Relaxed structures: MnGe

Films of MnGe with (001) faces were cut to different thicknesses. Each has the bulk's composition, and bare surfaces. The in-plane lattice was held at the bulk's, and all atoms relaxed.

MnGe (P213), spin-polarized, relaxed in PBE (VASP):
{"group": "P2_13", "cell": {"a": 4.759}, "sites": [["Ge", "4a", 0.157, 0.657, 0.843], ["Mn", "4a", 0.1367, 0.8633, 0.3633]]}

The (001) surface of MnGe (P213), 4.8 Å film, spin-polarized, relaxed in PBE (VASP):
8
Lattice="4.7586 0 0 0 4.7586 0 0 0 16.4575" pbc="T T F"
Ge 1.707 0.7 6.65
Ge 3.051 3.08 6.652
Mn 4.125 0.828 7.421
Mn 0.634 3.207 7.418
Mn 1.746 1.551 9.036
Mn 3.013 3.931 9.039
Ge 4.086 1.679 9.808
Ge 0.672 4.058 9.805

The (001) surface of MnGe (P213), 7.1 Å film, spin-polarized, relaxed in PBE (VASP):
12
Lattice="4.7586 0 0 0 4.7586 0 0 0 18.8368" pbc="T T F"
Ge 1.596 0.598 6.538
Mn 0.684 2.926 6.715
Ge 3.113 3.155 7.325
Mn 4.064 0.697 7.554
Mn 1.701 1.776 8.913
Ge 0.76 4.143 9.061
Ge 3.998 1.764 9.776
Mn 3.058 4.155 9.924
Mn 0.695 3.076 11.282
Ge 1.646 0.776 11.512
Mn 4.074 0.546 12.122
Ge 3.162 2.977 12.299

The (001) surface of MnGe (P213), 9.5 Å film, spin-polarized, relaxed in PBE (VASP):
16
Lattice="4.7586 0 0 0 4.7586 0 0 0 21.216" pbc="T T F"
Ge 1.593 0.484 6.523
Mn 0.694 2.808 6.688
Ge 3.133 3.053 7.334
Mn 4.066 0.602 7.59
Mn 1.72 1.676 8.875
Ge 0.763 4.006 9.016
Ge 4.017 1.658 9.83
Mn 3.049 4.101 9.906
Mn 0.669 3.037 11.31
Ge 1.638 0.721 11.386
Ge 3.142 3.132 12.2
Mn 4.099 0.703 12.341
Mn 1.687 1.777 13.626
Ge 0.754 4.085 13.882
Mn 3.073 4.33 14.528
Ge 3.972 1.895 14.693
